Relaxed structures from a DFT study of Re on Ga's site in Ga2O3 (C2/m)

They can include metastable forms and reference structures, such as a clean host or a free molecule. Learned potentials proposed many of the starting structures, and made any amorphous part.

A periodic cell (Ga63O96Re, atomic moments summing to 2 μB), relaxed in r2SCAN:
160
Lattice="0 -12.1589 0 10.8679 0 5.6456 -2.7772 -6.0795 11.2817" pbc="T T T"
O -0.303 -10.633 1.377
O -0.302 -7.595 1.382
O -0.303 -4.563 1.383
O -0.304 -1.524 1.377
Ga 0.671 -12.158 1.678
Ga 0.7 -9.113 1.66
Ga 0.701 -6.078 1.664
Ga 0.699 -3.044 1.66
O 3.565 -10.537 2.212
O 3.561 -7.573 2.213
O 3.561 -4.59 2.213
O 3.565 -1.625 2.212
O 1.19 -12.16 3.435
O 1.175 -9.119 3.434
O 1.175 -6.081 3.438
O 1.175 -3.043 3.434
Ga 4.042 -10.634 3.981
Ga 4.044 -7.6 3.984
Ga 4.045 -4.568 3.984
Ga 4.043 -1.533 3.982
O 5.033 -12.162 4.253
O 5.044 -9.116 4.278
O 5.044 -6.083 4.279
O 5.045 -3.051 4.279
Ga 0.824 -13.683 4.593
Ga 6.943 -12.161 4.605
Ga 0.823 -10.639 4.593
Ga 6.947 -9.114 4.611
Ga 0.82 -7.601 4.593
Ga 6.95 -6.082 4.607
Ga 0.82 -4.562 4.594
Ga 6.948 -3.049 4.611
O 2.708 -13.679 5.29
O 8.831 -12.16 5.3
O 2.708 -10.64 5.289
O 8.831 -9.117 5.302
O 2.707 -7.6 5.291
O 8.831 -6.081 5.301
O 2.707 -4.56 5.291
O 8.832 -3.044 5.302
O 0.65 -12.159 5.992
O 6.771 -10.642 6.002
O 0.65 -9.12 5.991
O 6.775 -7.6 6.005
O 0.651 -6.079 5.997
O 6.775 -4.563 6.006
O 0.65 -3.039 5.992
O 6.772 -1.519 6.002
Ga 2.535 -12.159 6.687
Ga 8.656 -10.638 6.695
Ga 2.534 -9.119 6.688
Ga 8.661 -7.598 6.699
Ga 2.534 -6.079 6.689
Ga 8.661 -4.563 6.699
Ga 2.534 -3.039 6.689
Ga 8.656 -1.522 6.695
O -1.687 -13.673 7.007
O 4.443 -12.156 7.016
O -1.687 -10.637 7.007
O 4.441 -9.115 7.023
O -1.678 -7.591 7.024
O 4.439 -6.077 7.028
O -1.678 -4.562 7.023
O 4.441 -3.038 7.023
Ga -0.69 -15.191 7.292
Ga 5.438 -13.675 7.308
Ga -0.688 -12.155 7.298
Ga 5.438 -10.635 7.308
Ga -0.689 -9.119 7.292
Ga 5.439 -7.595 7.31
Ga -0.672 -6.076 7.316
Ga 5.439 -4.556 7.309
O 2.175 -13.678 7.847
O 2.175 -10.64 7.847
O 2.17 -7.599 7.849
O 2.17 -4.56 7.85
O 8.304 -12.16 7.853
O 8.297 -9.12 7.854
O 8.296 -6.081 7.857
O 8.297 -3.042 7.854
O -0.221 -15.183 9.065
O 5.923 -13.68 9.078
O -0.221 -12.158 9.071
O 5.923 -10.639 9.078
O -0.219 -9.134 9.064
O 5.91 -7.596 9.084
O -0.199 -6.08 9.096
O 5.91 -4.564 9.084
Ga 2.655 -13.679 9.62
Ga 8.782 -12.164 9.625
Ga 2.656 -10.647 9.619
Ga 8.784 -9.126 9.623
Ga 2.648 -7.613 9.62
Ga 8.782 -6.085 9.627
Ga 2.649 -4.553 9.621
Ga 8.784 -3.043 9.623
O 3.654 -15.197 9.907
O 9.783 -13.682 9.907
O 3.657 -12.162 9.906
O 9.783 -10.645 9.907
O 3.653 -9.126 9.908
O 9.778 -7.604 9.916
O 3.627 -6.083 9.935
O 9.778 -4.564 9.916
Ga -0.595 -16.689 10.216
Ga 5.563 -15.198 10.237
Ga -0.587 -13.669 10.234
Ga 5.565 -12.16 10.236
Ga -0.586 -10.647 10.234
Ga 5.563 -9.122 10.237
Ga -0.594 -7.63 10.218
Ga 5.553 -6.081 10.243
O 1.301 -16.612 10.924
O 7.451 -15.201 10.931
O 1.314 -13.657 10.923
O 7.449 -12.16 10.93
O 1.314 -10.664 10.923
O 7.451 -9.12 10.931
O 1.302 -7.71 10.924
O 7.447 -6.081 10.933
O -0.765 -15.182 11.619
O 5.396 -13.677 11.633
O -0.749 -12.159 11.633
O 5.396 -10.642 11.633
O -0.765 -9.139 11.62
O 5.399 -7.605 11.634
O -0.786 -6.083 11.619
O 5.399 -4.558 11.634
Ga 1.156 -15.137 12.32
Ga 7.275 -13.678 12.329
Ga 1.151 -12.16 12.324
Ga 7.276 -10.64 12.328
Ga 1.155 -9.184 12.32
Ga 7.285 -7.599 12.328
Re 1.156 -6.082 12.284
Ga 7.284 -4.562 12.328
O 3.08 -15.189 12.665
O 3.067 -12.159 12.662
O 3.078 -9.131 12.667
O 3.133 -6.082 12.716
Ga 4.1 -16.69 12.969
Ga 4.075 -13.67 12.955
Ga 4.076 -10.648 12.955
Ga 4.1 -7.633 12.969
O 6.909 -15.201 13.485
O 6.907 -12.159 13.485
O 6.91 -9.118 13.485
O 6.908 -6.081 13.486
O 4.548 -16.712 14.743
O 4.542 -13.678 14.731
O 4.543 -10.645 14.731
O 4.549 -7.609 14.744
Ga 7.374 -15.198 15.262
Ga 7.373 -12.162 15.261
Ga 7.375 -9.126 15.262
Ga 7.374 -6.083 15.261
O 8.373 -16.72 15.542
O 8.373 -13.679 15.543
O 8.374 -10.645 15.543
O 8.374 -7.603 15.542

A periodic cell (Ga63O96Re, charge +1, atomic moments summing to 2.9 μB), relaxed in r2SCAN:
160
Lattice="0 -12.1589 0 10.8679 0 5.6456 -2.7772 -6.0795 11.2817" pbc="T T T"
O -0.307 -10.627 1.371
O -0.295 -7.597 1.376
O -0.295 -4.559 1.376
O -0.308 -1.529 1.371
Ga 0.641 -12.158 1.686
Ga 0.698 -9.113 1.664
Ga 0.701 -6.077 1.665
Ga 0.698 -3.041 1.664
O 3.592 -10.603 2.222
O 3.558 -7.587 2.215
O 3.557 -4.571 2.215
O 3.592 -1.555 2.221
O 1.198 -12.16 3.43
O 1.191 -9.125 3.433
O 1.183 -6.08 3.437
O 1.19 -3.035 3.433
Ga 4.05 -10.63 4.027
Ga 4.039 -7.593 3.99
Ga 4.04 -4.568 3.989
Ga 4.051 -1.531 4.026
O 5.039 -12.16 4.244
O 5.04 -9.112 4.268
O 5.041 -6.081 4.273
O 5.04 -3.049 4.268
Ga 0.816 -13.679 4.596
Ga 6.947 -12.161 4.612
Ga 0.817 -10.64 4.595
Ga 6.947 -9.111 4.611
Ga 0.821 -7.601 4.593
Ga 6.951 -6.081 4.602
Ga 0.82 -4.559 4.593
Ga 6.948 -3.051 4.612
O 2.702 -13.677 5.296
O 8.826 -12.16 5.301
O 2.702 -10.64 5.296
O 8.826 -9.116 5.301
O 2.705 -7.6 5.293
O 8.833 -6.081 5.297
O 2.706 -4.558 5.292
O 8.826 -3.045 5.301
O 0.646 -12.159 5.992
O 6.764 -10.64 6
O 0.65 -9.121 5.99
O 6.773 -7.598 6.001
O 0.651 -6.079 5.995
O 6.774 -4.563 6.001
O 0.649 -3.037 5.991
O 6.764 -1.521 6.001
Ga 2.525 -12.159 6.698
Ga 8.649 -10.635 6.698
Ga 2.53 -9.117 6.691
Ga 8.661 -7.597 6.698
Ga 2.533 -6.078 6.681
Ga 8.661 -4.563 6.698
Ga 2.53 -3.04 6.69
Ga 8.647 -1.525 6.698
O -1.688 -13.675 7.016
O 4.437 -12.156 7.011
O -1.687 -10.637 7.016
O 4.437 -9.115 7.023
O -1.678 -7.594 7.03
O 4.436 -6.077 7.031
O -1.678 -4.56 7.03
O 4.437 -3.038 7.022
Ga -0.688 -15.191 7.293
Ga 5.434 -13.675 7.314
Ga -0.69 -12.155 7.3
Ga 5.434 -10.636 7.314
Ga -0.687 -9.121 7.293
Ga 5.44 -7.596 7.307
Ga -0.675 -6.076 7.307
Ga 5.44 -4.557 7.307
O 2.163 -7.595 7.847
O 2.163 -4.562 7.846
O 2.168 -13.681 7.851
O 8.304 -12.16 7.854
O 2.168 -10.637 7.851
O 8.294 -9.117 7.855
O 8.303 -6.08 7.856
O 8.294 -3.044 7.855
O -0.209 -15.189 9.071
O 5.917 -13.678 9.083
O -0.211 -12.159 9.075
O 5.917 -10.642 9.083
O -0.21 -9.127 9.071
O 5.904 -7.599 9.084
O -0.222 -6.079 9.098
O 5.905 -4.562 9.084
Ga 2.655 -13.679 9.619
Ga 8.773 -12.163 9.629
Ga 2.655 -10.646 9.619
Ga 8.782 -9.125 9.624
Ga 2.675 -7.607 9.598
Ga 8.788 -6.084 9.626
Ga 2.677 -4.556 9.597
Ga 8.782 -3.043 9.624
O 3.649 -15.197 9.918
O 9.781 -13.679 9.906
O 3.649 -12.162 9.911
O 9.781 -10.646 9.906
O 3.647 -9.125 9.918
O 9.782 -7.606 9.914
O 9.782 -4.561 9.914
O 3.636 -6.081 9.95
Ga -0.614 -16.688 10.2
Ga 5.566 -15.196 10.239
Ga -0.579 -13.671 10.231
Ga 5.559 -12.161 10.242
Ga -0.578 -10.646 10.23
Ga 5.565 -9.125 10.239
Ga -0.615 -7.628 10.2
Ga 5.566 -6.081 10.24
O 1.316 -16.698 10.918
O 7.45 -15.2 10.935
O 1.315 -13.674 10.929
O 7.442 -12.16 10.937
O 1.315 -10.644 10.928
O 7.449 -9.121 10.934
O 1.314 -7.619 10.92
O 7.452 -6.081 10.934
O -0.733 -15.211 11.638
O 5.386 -13.681 11.639
O -0.741 -12.158 11.634
O 5.386 -10.639 11.639
O -0.734 -9.106 11.638
O 5.396 -7.603 11.636
O -0.778 -6.079 11.646
O 5.396 -4.559 11.636
Ga 1.154 -15.136 12.323
Ga 7.272 -13.678 12.334
Ga 1.144 -12.158 12.33
Ga 7.272 -10.641 12.334
Ga 1.153 -9.182 12.323
Ga 7.287 -7.601 12.329
Re 1.158 -6.077 12.286
Ga 7.286 -4.561 12.329
O 3.057 -15.2 12.664
O 3.051 -12.158 12.66
O 3.056 -9.118 12.663
O 3.119 -6.08 12.714
Ga 4.059 -10.645 12.95
Ga 4.107 -16.685 12.969
Ga 4.059 -13.671 12.95
Ga 4.107 -7.634 12.969
O 6.905 -15.202 13.488
O 6.911 -12.159 13.495
O 6.905 -9.118 13.488
O 6.903 -6.081 13.484
O 4.54 -16.715 14.741
O 4.53 -13.68 14.723
O 4.53 -10.64 14.723
O 4.54 -7.606 14.741
Ga 7.367 -15.195 15.262
Ga 7.386 -12.162 15.268
Ga 7.368 -9.13 15.262
Ga 7.361 -6.082 15.259
O 8.364 -16.72 15.55
O 8.384 -13.685 15.553
O 8.385 -10.638 15.553
O 8.363 -7.603 15.55

A periodic cell (Ga63O96Re, charge +3, atomic moments summing to 1 μB), relaxed in r2SCAN:
160
Lattice="0 -12.1589 0 10.8679 0 5.6456 -2.7772 -6.0795 11.2817" pbc="T T T"
O -0.296 -10.624 1.356
O -0.28 -7.601 1.367
O -0.279 -4.552 1.367
O -0.297 -1.531 1.355
Ga 0.709 -9.111 1.669
Ga 0.705 -6.076 1.669
Ga 0.71 -3.04 1.669
Ga 0.578 -12.157 1.761
O 3.658 -10.694 2.232
O 3.552 -7.596 2.218
O 3.552 -4.561 2.216
O 3.657 -1.467 2.231
O 1.223 -9.14 3.43
O 1.196 -6.08 3.439
O 1.223 -3.019 3.431
O 1.232 -12.159 3.454
Ga 4.035 -7.588 3.996
Ga 4.036 -4.572 3.993
Ga 4.068 -10.633 4.117
Ga 4.067 -1.529 4.116
O 5.056 -12.161 4.218
O 5.041 -9.111 4.245
O 5.042 -3.05 4.245
O 5.043 -6.08 4.269
Ga 0.809 -13.683 4.615
Ga 6.959 -12.159 4.636
Ga 0.81 -10.636 4.614
Ga 6.951 -9.106 4.614
Ga 0.829 -7.604 4.59
Ga 6.958 -6.08 4.602
Ga 0.829 -4.556 4.59
Ga 6.952 -3.054 4.615
O 2.694 -13.672 5.32
O 8.832 -12.159 5.299
O 2.694 -10.645 5.32
O 8.828 -9.125 5.293
O 2.707 -7.603 5.301
O 8.842 -6.08 5.294
O 2.708 -4.554 5.301
O 8.829 -3.034 5.294
O 0.646 -12.158 5.997
O 6.757 -10.637 5.995
O 0.656 -9.12 5.989
O 6.776 -7.597 5.996
O 0.659 -6.079 6.005
O 6.777 -4.562 5.997
O 0.656 -3.038 5.99
O 6.757 -1.521 5.995
Ga 2.514 -12.159 6.729
Ga 8.645 -10.63 6.697
Ga 2.527 -9.112 6.705
Ga 8.667 -7.595 6.696
Ga 2.541 -6.078 6.677
Ga 8.669 -4.565 6.696
Ga 2.528 -3.045 6.705
Ga 8.644 -1.529 6.698
O -1.689 -13.678 7.018
O 4.439 -12.155 6.996
O -1.691 -10.634 7.017
O 4.436 -9.114 7.021
O 4.436 -6.075 7.044
O 4.437 -3.037 7.021
O -1.658 -7.59 7.067
O -1.658 -4.563 7.067
Ga -0.68 -15.183 7.285
Ga 5.433 -13.674 7.321
Ga -0.699 -12.155 7.291
Ga 5.433 -10.634 7.321
Ga -0.68 -9.129 7.282
Ga 5.446 -7.595 7.301
Ga -0.649 -6.076 7.329
Ga 5.447 -4.555 7.302
O 8.319 -12.158 7.848
O 2.167 -13.687 7.861
O 2.166 -10.63 7.861
O 8.304 -9.115 7.852
O 2.149 -7.587 7.86
O 8.317 -6.08 7.856
O 2.149 -4.57 7.86
O 8.305 -3.045 7.852
O -0.173 -15.173 9.066
O 5.921 -13.673 9.086
O -0.195 -12.158 9.06
O 5.92 -10.642 9.086
O -0.174 -9.143 9.064
O 5.906 -7.602 9.08
O 5.909 -4.554 9.08
O -0.222 -6.077 9.162
Ga 2.669 -13.674 9.619
Ga 8.76 -12.162 9.634
Ga 2.669 -10.644 9.618
Ga 8.784 -9.124 9.624
Ga 2.71 -7.597 9.59
Ga 8.809 -6.083 9.624
Ga 2.708 -4.559 9.591
Ga 8.785 -3.042 9.624
O 3.65 -15.196 9.944
O 9.784 -13.674 9.895
O 3.657 -12.159 9.917
O 9.784 -10.649 9.895
O 3.648 -9.121 9.942
O 9.793 -7.611 9.918
O 9.794 -4.554 9.918
O 3.655 -6.077 9.979
Ga -0.616 -16.641 10.161
Ga 5.58 -15.191 10.235
Ga -0.569 -13.65 10.214
Ga 5.564 -12.159 10.248
Ga -0.57 -10.665 10.214
Ga 5.578 -9.125 10.235
Ga -0.617 -7.674 10.158
Ga 5.598 -6.078 10.222
O 7.456 -15.205 10.942
O 1.32 -13.675 10.926
O 7.438 -12.159 10.945
O 1.32 -10.643 10.924
O 7.455 -9.112 10.941
O 7.469 -6.079 10.935
O 1.357 -16.762 10.976
O 1.358 -7.557 10.977
O -0.694 -15.263 11.647
O 5.385 -13.689 11.643
O -0.731 -12.157 11.633
O 5.385 -10.629 11.643
O -0.695 -9.052 11.644
O 5.402 -7.584 11.632
O 5.403 -4.573 11.632
O -0.669 -6.078 11.802
Ga 1.175 -15.097 12.299
Ga 7.27 -13.679 12.342
Ga 1.141 -12.158 12.338
Ga 7.269 -10.637 12.342
Ga 1.176 -9.222 12.294
Ga 7.311 -7.594 12.328
Re 1.15 -6.081 12.346
Ga 7.311 -4.563 12.328
O 3.018 -6.079 12.627
O 3.05 -15.211 12.676
O 3.043 -12.159 12.66
O 3.051 -9.108 12.674
Ga 4.151 -16.655 12.961
Ga 4.061 -13.665 12.953
Ga 4.061 -10.652 12.953
Ga 4.151 -7.664 12.963
O 6.904 -15.214 13.491
O 6.914 -12.158 13.501
O 6.902 -9.102 13.49
O 6.912 -6.079 13.487
O 4.512 -16.733 14.729
O 4.529 -13.684 14.722
O 4.53 -10.635 14.722
O 4.513 -7.585 14.73
Ga 7.373 -15.194 15.263
Ga 7.401 -12.162 15.271
Ga 7.372 -9.129 15.262
Ga 7.369 -6.082 15.259
O 8.377 -16.722 15.573
O 8.401 -13.691 15.556
O 8.4 -10.631 15.556
O 8.376 -7.6 15.572

A periodic cell (Ga31O48Re, charge +4), relaxed in HSE06:
80
Lattice="7.5168 1.5199 -5.6385 -6.1282 7.5993 -0.0024 4.7396 7.5993 5.6432" pbc="T T T"
O 3.516 6.196 -5.28
Ga 5.345 5.876 -4.688
Ga 5.274 2.971 -4.609
O 7.188 3.04 -4.289
O 1.072 7.587 -4.287
Ga 8.214 4.529 -3.985
Ga 2.107 6.098 -4.017
Ga 1.944 9.114 -3.89
O 4.929 4.518 -3.465
O 4.933 1.482 -3.434
O 5.067 7.761 -3.41
O 2.584 3.077 -2.213
O 2.599 6.141 -2.246
O 8.639 7.582 -2.223
O 2.575 9.142 -2.195
O 2.564 12.139 -2.228
Ga 5.421 4.536 -1.704
Ga -0.617 6.09 -1.709
Ga -0.657 9.095 -1.703
Ga 5.383 13.686 -1.651
Ga 5.492 7.581 -1.46
Ga 5.487 10.643 -1.457
O 6.416 6.048 -1.43
O 0.328 7.604 -1.355
O 6.441 9.112 -1.378
O 0.264 10.623 -1.365
O 6.423 12.181 -1.417
O 0.318 4.565 -1.345
Ga 2.14 1.604 -1.14
Ga 2.233 4.642 -1.127
Ga 8.33 6.051 -1.054
Ga 2.23 7.628 -1.045
Ga 8.356 9.086 -1.049
Ga 2.192 10.654 -1.035
O 4.082 4.589 -0.395
O 10.2 9.105 -0.354
O 4.063 13.664 -0.354
O -1.973 6.227 -0.315
O 4.082 7.618 -0.317
O -1.995 8.942 -0.314
O 4.078 10.64 -0.323
O 2.042 6.081 0.343
O 8.156 10.655 0.319
O 2.015 12.142 0.338
O 2.118 2.916 0.404
O 8.139 7.585 0.353
O 2.03 9.121 0.356
O -4.02 7.587 0.55
Ga -2.197 10.85 0.979
Ga 3.892 15.166 1.029
Ga 3.917 6.154 1.093
Re -2.235 7.585 1.06
Ga 3.921 9.147 1.104
Ga 3.913 12.171 1.063
O -0.322 4.544 1.346
O -0.352 7.579 1.328
O 5.829 6.099 1.385
O 5.852 9.133 1.4
O -0.365 10.619 1.367
O 5.856 12.182 1.352
Ga 0.75 6.012 1.649
Ga 0.724 9.154 1.631
Ga 6.841 10.663 1.645
Ga 0.672 12.16 1.611
Ga 6.84 7.611 1.693
O 3.539 4.607 2.212
O 3.56 7.635 2.236
O -2.447 8.917 2.236
O 3.571 10.664 2.212
O 3.544 13.675 2.219
O 1.121 9.072 3.391
O 1.158 12.119 3.392
O 1.108 15.197 3.52
Ga 4.027 7.61 4
Ga 4.061 10.654 3.958
O 5.02 9.128 4.305
O -1.128 13.675 4.288
Ga 0.823 10.582 4.518
Ga 0.737 13.587 4.476
O 2.69 10.62 5.22

A periodic cell (Ga31O48Re, charge +3, net moment 1 μB), relaxed in HSE06:
80
Lattice="7.5168 1.5199 -5.6385 -6.1282 7.5993 -0.0024 4.7396 7.5993 5.6432" pbc="T T T"
O 3.461 6.142 -5.29
Ga 5.287 3.009 -4.609
Ga 5.334 5.964 -4.65
O 7.204 3.039 -4.288
O 1.076 7.588 -4.275
Ga 8.211 4.541 -3.983
Ga 2.088 6.081 -4.002
Ga 1.966 9.113 -3.903
O 4.95 4.544 -3.455
O 4.94 1.501 -3.44
O 5.057 7.67 -3.43
O 2.584 3.072 -2.219
O 2.574 6.114 -2.229
O 8.65 7.599 -2.212
O 2.576 9.126 -2.197
O 2.567 12.141 -2.222
Ga 5.422 4.544 -1.685
Ga -0.651 6.079 -1.702
Ga -0.677 9.107 -1.699
Ga 5.464 7.589 -1.536
Ga 5.454 10.645 -1.536
O 0.302 4.558 -1.364
O 6.417 6.06 -1.409
O 6.432 9.118 -1.41
O 0.276 10.627 -1.379
O 6.417 12.173 -1.405
O 0.295 7.6 -1.343
Ga 2.157 1.601 -1.123
Ga 2.216 4.603 -1.086
Ga 8.327 6.059 -1.047
Ga 2.215 7.608 -1.049
Ga 8.337 9.102 -1.03
Ga 2.194 10.648 -1.042
O 4.089 4.577 -0.37
O 10.206 9.114 -0.356
O 4.072 13.674 -0.359
O -2.001 6.127 -0.316
O 4.088 7.605 -0.332
O -2.01 9.063 -0.311
O 4.08 10.63 -0.335
O 2.038 6.086 0.345
O 2.032 9.108 0.35
O 8.153 10.649 0.333
O 2.026 12.147 0.341
O 2.07 2.978 0.368
O 8.144 7.592 0.358
O -4.01 7.594 0.522
Re -2.209 7.593 1.048
Ga -2.194 10.754 1.005
Ga 3.9 15.18 1.027
Ga 3.937 6.113 1.067
Ga 3.934 9.126 1.079
Ga 3.912 12.161 1.056
O -0.363 7.59 1.311
O -0.3 4.553 1.359
O 5.842 6.094 1.399
O 5.852 9.121 1.394
O -0.318 10.632 1.371
O 5.836 12.168 1.363
Ga 6.83 10.654 1.648
Ga 0.692 12.164 1.631
Ga 0.77 6.006 1.664
Ga 6.845 7.607 1.698
Ga 0.757 9.178 1.653
O 3.552 4.58 2.205
O 3.558 7.61 2.216
O -2.46 9.036 2.21
O 3.561 10.641 2.206
O 3.545 13.678 2.209
O 1.132 9.084 3.413
O 1.176 12.125 3.408
O 1.137 15.2 3.518
Ga 4.023 7.603 3.984
Ga 4.043 10.643 3.964
Ga -2.118 12.167 3.982
O 5.024 9.119 4.286
O -1.114 13.681 4.286
Ga 0.765 13.596 4.505
Ga 0.811 10.607 4.561
O 2.692 10.629 5.253

A periodic cell (Ga31O48Re, charge +2, net moment 2 μB), relaxed in HSE06:
80
Lattice="7.5168 1.5199 -5.6385 -6.1282 7.5993 -0.0024 4.7396 7.5993 5.6432" pbc="T T T"
O 3.454 6.112 -5.271
Ga 5.336 5.965 -4.655
Ga 5.295 3.008 -4.601
O 7.208 3.043 -4.282
O 1.085 7.592 -4.276
Ga 8.214 4.548 -3.986
Ga 2.083 6.078 -3.992
Ga 2.013 9.12 -3.943
O 4.956 1.499 -3.437
O 4.965 4.545 -3.444
O 5.05 7.663 -3.442
O 2.575 3.047 -2.213
O 2.57 6.099 -2.221
O 8.647 7.604 -2.213
O 2.554 9.119 -2.203
O 2.54 12.152 -2.218
Ga 5.424 4.545 -1.669
Ga -0.658 6.062 -1.695
Ga -0.671 9.101 -1.691
Ga 5.455 7.603 -1.561
Ga 5.44 10.657 -1.607
O 0.309 4.546 -1.368
O 6.409 6.071 -1.403
O 0.293 7.586 -1.35
O 6.423 9.128 -1.388
O 0.278 10.624 -1.37
O 6.419 12.178 -1.372
Ga 2.153 1.566 -1.099
Ga 2.223 4.579 -1.073
Ga 8.325 6.069 -1.05
Ga 2.207 7.604 -1.047
Ga 8.333 9.112 -1.035
Ga 2.2 10.645 -1.045
O 4.092 4.554 -0.358
O -2.018 6.063 -0.36
O 10.206 9.111 -0.357
O 4.084 10.636 -0.352
O 4.074 13.677 -0.363
O 4.082 7.604 -0.347
O -2.008 9.047 -0.318
O 2.047 6.077 0.346
O 2.027 12.154 0.346
O 2.062 2.994 0.36
O -4.064 7.579 0.435
O 8.151 7.596 0.358
O 2.032 9.114 0.358
O 8.161 10.645 0.353
Re -2.191 7.567 1.019
Ga 3.916 12.158 1.045
Ga 3.909 15.181 1.031
Ga 3.934 6.103 1.063
Ga 3.926 9.13 1.065
Ga -2.203 10.717 1.056
O -0.296 4.563 1.363
O 5.839 6.095 1.383
O -0.295 7.616 1.359
O 5.841 9.123 1.384
O -0.304 10.645 1.373
O 5.834 12.163 1.373
Ga 0.695 12.171 1.644
Ga 0.755 6.041 1.653
Ga 6.836 7.609 1.682
Ga 0.745 9.174 1.676
Ga 6.826 10.647 1.654
O 3.558 4.587 2.216
O 3.569 7.609 2.209
O -2.504 9.12 2.219
O 3.567 10.644 2.203
O 3.566 13.673 2.203
O 1.152 9.109 3.438
O 1.158 12.145 3.423
O 1.139 15.206 3.48
Ga 4.022 7.599 3.98
Ga 4.041 10.639 3.964
Ga -2.105 12.168 3.988
O 5.016 9.116 4.28
O -1.11 13.684 4.278
Ga 0.776 13.634 4.542
Ga 0.808 10.624 4.581
O 2.697 10.623 5.259

A periodic cell (Ga31O48Re, charge +1, net moment 3 μB), relaxed in HSE06:
80
Lattice="7.5168 1.5199 -5.6385 -6.1282 7.5993 -0.0024 4.7396 7.5993 5.6432" pbc="T T T"
O 3.432 6.093 -5.281
Ga 5.303 3.023 -4.6
Ga 5.324 6.014 -4.6
O 7.212 3.042 -4.271
O 1.08 7.587 -4.264
Ga 8.216 4.551 -3.979
Ga 2.085 6.076 -3.984
Ga 2.033 9.114 -3.961
O 4.959 1.508 -3.44
O 4.959 4.539 -3.433
O 5.005 7.572 -3.43
O 2.551 3.049 -2.209
O 2.545 6.086 -2.208
O 8.688 7.589 -2.188
O 2.552 9.114 -2.209
O 2.557 12.148 -2.21
Ga 5.434 4.549 -1.664
Ga -0.677 6.072 -1.689
Ga -0.682 9.117 -1.686
Ga 5.448 7.588 -1.625
Ga 5.445 10.646 -1.626
O 0.289 4.553 -1.373
O 6.423 6.066 -1.376
O 6.424 9.118 -1.391
O 0.293 10.631 -1.378
O 6.419 12.171 -1.377
O 0.28 7.596 -1.347
Ga 2.161 1.55 -1.08
Ga 2.202 4.57 -1.053
Ga 8.332 6.066 -1.041
Ga 2.204 7.599 -1.045
Ga 8.332 9.114 -1.04
Ga 2.206 10.637 -1.048
O 4.096 4.563 -0.361
O -2.035 6.069 -0.367
O 4.096 7.599 -0.357
O -2.037 9.128 -0.367
O 10.214 9.116 -0.354
O 4.095 10.635 -0.358
O 4.085 13.671 -0.356
O 2.045 3.026 0.36
O 2.046 6.076 0.353
O -4.118 7.597 0.374
O 8.158 7.596 0.362
O 2.045 9.119 0.351
O 8.159 10.64 0.357
O 2.036 12.152 0.352
Ga 3.936 6.097 1.047
Re -2.191 7.599 0.992
Ga 3.934 9.123 1.049
Ga -2.195 10.703 1.038
Ga 3.923 12.156 1.045
Ga 3.913 15.187 1.036
O -0.285 4.557 1.372
O 5.841 6.085 1.385
O -0.238 7.596 1.417
O 5.842 9.119 1.38
O -0.289 10.637 1.37
O 5.834 12.159 1.374
Ga 0.746 6.047 1.678
Ga 6.835 7.602 1.674
Ga 0.745 9.148 1.674
Ga 6.825 10.643 1.66
Ga 0.702 12.162 1.651
O 3.57 4.58 2.206
O 3.566 7.606 2.2
O -2.514 9.142 2.208
O 3.569 10.639 2.2
O 3.562 13.674 2.202
O 1.17 9.12 3.447
O 1.16 12.151 3.429
O 1.148 15.201 3.459
Ga 4.019 7.602 3.973
Ga 4.028 10.642 3.97
Ga -2.104 12.162 3.979
O 5.011 9.12 4.265
O -1.118 13.683 4.268
Ga 0.809 10.635 4.595
Ga 0.774 13.65 4.558
O 2.699 10.639 5.282

A periodic cell (Ga31O48Re, net moment 2 μB), relaxed in HSE06:
80
Lattice="7.5168 1.5199 -5.6385 -6.1282 7.5993 -0.0024 4.7396 7.5993 5.6432" pbc="T T T"
O 3.403 6.056 -5.291
Ga 5.315 3.016 -4.598
Ga 5.327 6.018 -4.6
O 7.227 3.034 -4.264
O 1.09 7.589 -4.262
Ga 8.229 4.548 -3.975
Ga 2.086 6.072 -3.98
Ga 2.065 9.11 -3.965
O 4.969 1.506 -3.436
O 4.966 4.521 -3.433
O 4.969 7.495 -3.432
O 2.542 3.055 -2.216
O 2.528 6.083 -2.202
O 8.69 7.591 -2.183
O 2.547 9.109 -2.201
O 2.553 12.151 -2.201
Ga 5.439 4.555 -1.664
Ga -0.711 6.071 -1.668
Ga 5.43 7.588 -1.668
Ga -0.705 9.125 -1.664
Ga 5.426 10.643 -1.673
O 0.283 4.557 -1.382
O 6.425 6.071 -1.36
O 0.264 7.597 -1.353
O 6.41 9.117 -1.385
O 0.298 10.635 -1.38
O 6.416 12.161 -1.372
Ga 2.186 1.55 -1.066
Ga 2.192 4.567 -1.047
Ga 8.331 6.071 -1.039
Ga 2.191 7.597 -1.039
Ga 8.321 9.115 -1.041
Ga 2.206 10.635 -1.045
O 4.096 4.586 -0.365
O -2.05 5.973 -0.364
O 4.095 7.602 -0.361
O 10.221 9.112 -0.355
O -2.049 9.223 -0.368
O 4.097 10.634 -0.36
O 4.094 13.674 -0.358
O 2.02 3.056 0.342
O -4.132 7.594 0.342
O 2.041 6.085 0.355
O 8.165 7.599 0.366
O 2.044 9.123 0.355
O 8.16 10.626 0.361
O 2.045 12.159 0.357
Ga 3.94 6.103 1.037
Re -2.197 7.597 0.992
Ga 3.937 9.123 1.038
Ga -2.19 10.699 1.032
Ga 3.928 12.156 1.044
Ga 3.924 15.188 1.043
O -0.27 4.549 1.384
O 5.849 6.09 1.387
O -0.224 7.599 1.424
O 5.843 9.116 1.381
O -0.268 10.65 1.369
O 5.83 12.156 1.376
Ga 0.734 6.053 1.68
Ga 6.842 7.605 1.677
Ga 0.735 9.145 1.678
Ga 6.823 10.642 1.656
Ga 0.71 12.168 1.657
O 3.578 4.598 2.201
O 3.576 7.611 2.2
O -2.549 9.221 2.201
O 3.574 10.637 2.201
O 3.57 13.674 2.203
O 1.16 12.148 3.431
O 1.17 9.122 3.453
O 1.174 15.201 3.454
Ga 4.033 7.599 3.975
Ga 4.033 10.638 3.975
Ga -2.091 12.158 3.973
O 5.023 9.119 4.258
O -1.105 13.68 4.261
Ga 0.803 10.635 4.602
Ga 0.797 13.652 4.578
O 2.703 10.615 5.284
